Relaxed structures: Ba2Sr2Zn

Films of Ba2Sr2Zn were cut with (001), (110) or (101) faces. Each has the bulk's composition, and bare surfaces. Indices refer to the conventional cell of the ordered crystal (I4/mmm). The in-plane lattice was held at the bulk's, and all atoms relaxed.

The (001) surface of Ba2Sr2Zn (I4/mmm), 13.4 Å film, relaxed in r2SCAN:
5
Lattice="4.1951 0 0 0 4.1951 0 0 0 23.2969" pbc="T T F"
Sr 2.098 2.098 6.375
Ba 0 0 9.752
Zn 2.098 2.098 11.648
Ba 0 0 13.545
Sr 2.098 2.098 16.922

The (001) surface of Ba2Sr2Zn (I4/mmm), 13.4 Å film, relaxed in PBEsol:
5
Lattice="4.0958 0 0 0 4.0958 0 0 0 23.2969" pbc="T T F"
Sr 2.048 2.048 6.584
Ba 0 0 9.788
Zn 2.048 2.048 11.648
Ba 0 0 13.509
Sr 2.048 2.048 16.713

The (110) surface of Ba2Sr2Zn (I4/mmm), 8.7 Å film, relaxed in r2SCAN:
15
Lattice="5.9328 0 0 -2.9664 13.8841 0 0 0 18.7923" pbc="T T F"
Ba 0 1.944 6.437
Sr 2.966 5.382 6.423
Sr 0 8.502 6.423
Ba 2.966 11.94 6.437
Zn 2.966 0 6.662
Zn 0 0 9.396
Ba 2.966 1.928 9.396
Sr 0 5.344 9.396
Sr 2.966 8.54 9.396
Ba 0 11.956 9.396
Zn 2.966 0 12.13
Ba 0 1.944 12.355
Sr 2.966 5.382 12.369
Sr 0 8.502 12.369
Ba 2.966 11.94 12.355

The (110) surface of Ba2Sr2Zn (I4/mmm), 8.7 Å film, relaxed in PBEsol:
15
Lattice="5.7923 0 0 -2.8962 13.3761 0 0 0 18.7923" pbc="T T F"
Ba 0 1.9 6.482
Sr 2.896 5.176 6.48
Sr 0 8.201 6.48
Ba 2.896 11.476 6.482
Zn 2.896 0 6.723
Zn 0 0 9.396
Ba 2.896 1.901 9.396
Sr 0 5.141 9.396
Sr 2.896 8.235 9.396
Ba 0 11.475 9.396
Zn 2.896 0 12.069
Ba 0 1.9 12.31
Sr 2.896 5.176 12.313
Sr 0 8.201 12.313
Ba 2.896 11.476 12.31

The (101) surface of Ba2Sr2Zn (I4/mmm), 12.1 Å film, relaxed in r2SCAN:
15
Lattice="4.1951 0 0 -2.0975 14.0416 0 0 0 24.5833" pbc="T T F"
Ba 2.098 0.804 6.364
Sr 2.098 8.048 7.318
Zn 0 0.48 8.811
Sr 0 4.101 8.751
Ba 0 11.762 9.517
Sr 2.098 7.132 11.13
Ba 2.098 1.234 11.295
Zn 2.098 12.755 12.292
Ba 0 10.235 13.288
Sr 0 4.336 13.453
Ba 0 13.748 15.067
Sr 2.098 7.367 15.832
Zn 2.098 10.989 15.772
Sr 0 3.42 17.266
Ba 0 10.665 18.22

The (101) surface of Ba2Sr2Zn (I4/mmm), 12.1 Å film, relaxed in PBEsol:
15
Lattice="4.0958 0 0 -2.0479 13.532 0 0 0 24.5833" pbc="T T F"
Ba 2.048 1.154 6.625
Sr 2.048 7.501 7.382
Zn 2.048 13.514 8.794
Sr 0 4.164 9.019
Ba 0 10.986 9.689
Ba 2.048 1.099 11.011
Sr 2.048 7.07 11.275
Zn 2.048 12.292 12.292
Sr 0 3.983 13.308
Ba 0 9.953 13.572
Ba 2.048 0.067 14.895
Sr 2.048 6.889 15.564
Zn 2.048 11.071 15.789
Sr 0 3.552 17.201
Ba 0 9.899 17.959
